Trigonal Zr2Ni3CuGa2 from first principles

The starting structure is a calculated one from the Open Quantum Materials Database.

Structure relaxed by r2SCAN in our DFT code. Also run on that structure: the hybrid HSE06 (our DFT code). Relaxed separately: PBEsol (our DFT code) and the machine-learned potential SevenNet-0.

Computing times, on virtual CPUs of a shared AMD EPYC server
Method | k-points | One run
r2SCAN (our DFT code) | 10×10×5 | 95 s on 1 CPU
r2SCAN (GPAW) | 10×10×5 | not given
PBEsol (our DFT code) | 10×10×5 | 62 s on 1 CPU
r2SCAN+rVV10 (our DFT code) | 10×10×5 | 45 s on 1 CPU
HSE06 (our DFT code) | 10×10×5 | 96 s on 8 CPUs
SevenNet-0 | n/a | under 1 s on 1 CPU
One run is the wall time to compute the 8-atom cell from scratch, at fixed geometry with those k-points, plus any analysis of its bands, orbitals and charges, which differs between methods.

The properties listed below are for a state with no moment on Ni. HSE06 tends to make a metal's bands too wide and its moments too large, so a GGA is often nearer to measurement. The density of states is a broadened average over interpolated bands, and can be 20% or more from the value at the Fermi level itself.

data_Zr2Ni3CuGa2
_symmetry_space_group_name_H-M 'P3m1'
_symmetry_Int_Tables_number 156
_cell_length_a 4.095
_cell_length_b 4.095
_cell_length_c 8.031
_cell_angle_alpha 90
_cell_angle_beta 90
_cell_angle_gamma 120
loop_
_atom_site_label
_atom_site_fract_x
_atom_site_fract_y
_atom_site_fract_z
Ni1 0 0 0.3267
Ni2 0 0 0.6625
Ni3 0.3333 0.6667 0.1543
Cu1 0.3333 0.6667 0.8279
Ga1 0.6667 0.3333 0.2443
Ga2 0.6667 0.3333 0.7259
Zr1 0 0 0.0009
Zr2 0.3333 0.6667 0.4877

Property | r2SCAN | HSE06 | PBEsol | SevenNet-0
Formation energy (eV/atom) | −0.556 | n/a | −0.564 | −0.531
Volume per atom (Å³) | 14.58 | n/a | 14.33 | 14.89
Bulk modulus (GPa) | n/a | n/a | 161 | 150
Density of states at E_F (states/eV per atom) | 0.42 | 0.31 | 0.52 | n/a
Shear modulus (GPa) | n/a | n/a | 72 | 38
Debye temperature from elasticity (K) | n/a | n/a | 408 | 299
Highest phonon at Γ (cm⁻¹) | n/a | n/a | 249 | 225

It has no band gap in r2SCAN, and the states at the Fermi level are mainly Zr d and Ni d. It has none in HSE06 either.

At 0 K, PBEsol finds no imaginary vibration at the zone centre.